Relaxed structures: LaNdH6

A uniaxial stress strained LaNdH6 along [11-20]. Positive strain is tensile. Indices refer to the conventional cell of the ordered crystal (R-3m). On the cubic axes of the simpler crystal in which La and Nd aren't told apart, [11-20] is of the type <110>. The atoms and the rest of the lattice relaxed, so that the only stress is the imposed one.

LaNdH6 (R-3m), -1% uniaxial strain along [11-20], spin-polarized, relaxed in PBE (VASP):
{"group": "C2/m", "cell": {"a": 6.729, "b": 3.827, "c": 6.729, "beta": 110.16}, "sites": [["H", "4i", 0.123, 0.5, 0.8679], ["H", "4i", 0.1273, 0, 0.3803], ["H", "4i", 0.2492, 0, 0.7504], ["La", "2a", 0, 0, 0], ["Nd", "2d", 0, 0.5, 0.5]]}

LaNdH6 (R-3m), -2% uniaxial strain along [11-20], spin-polarized, relaxed in PBE (VASP):
{"group": "C2/m", "cell": {"a": 6.764, "b": 3.789, "c": 6.765, "beta": 110.89}, "sites": [["H", "4i", 0.1231, 0.5, 0.8675], ["H", "4i", 0.1277, 0, 0.38], ["H", "4i", 0.2482, 0, 0.7502], ["La", "2a", 0, 0, 0], ["Nd", "2d", 0, 0.5, 0.5]]}

LaNdH6 (R-3m), -3% uniaxial strain along [11-20], spin-polarized, relaxed in PBE (VASP):
{"group": "C2/m", "cell": {"a": 6.802, "b": 3.75, "c": 6.803, "beta": 111.67}, "sites": [["H", "4i", 0.1233, 0.5, 0.8671], ["H", "4i", 0.1281, 0, 0.3798], ["H", "4i", 0.2472, 0, 0.7501], ["La", "2a", 0, 0, 0], ["Nd", "2d", 0, 0.5, 0.5]]}

LaNdH6 (R-3m), -3% uniaxial strain along [11-20], other dimensions held, spin-polarized, relaxed in PBE (VASP):
{"group": "C2/m", "cell": {"a": 6.696, "b": 3.75, "c": 6.697, "beta": 109.47}, "sites": [["H", "4i", 0.1247, 0.5, 0.8661], ["H", "4i", 0.1284, 0, 0.3791], ["H", "4i", 0.2498, 0, 0.7495], ["La", "2a", 0, 0, 0], ["Nd", "2d", 0, 0.5, 0.5]]}
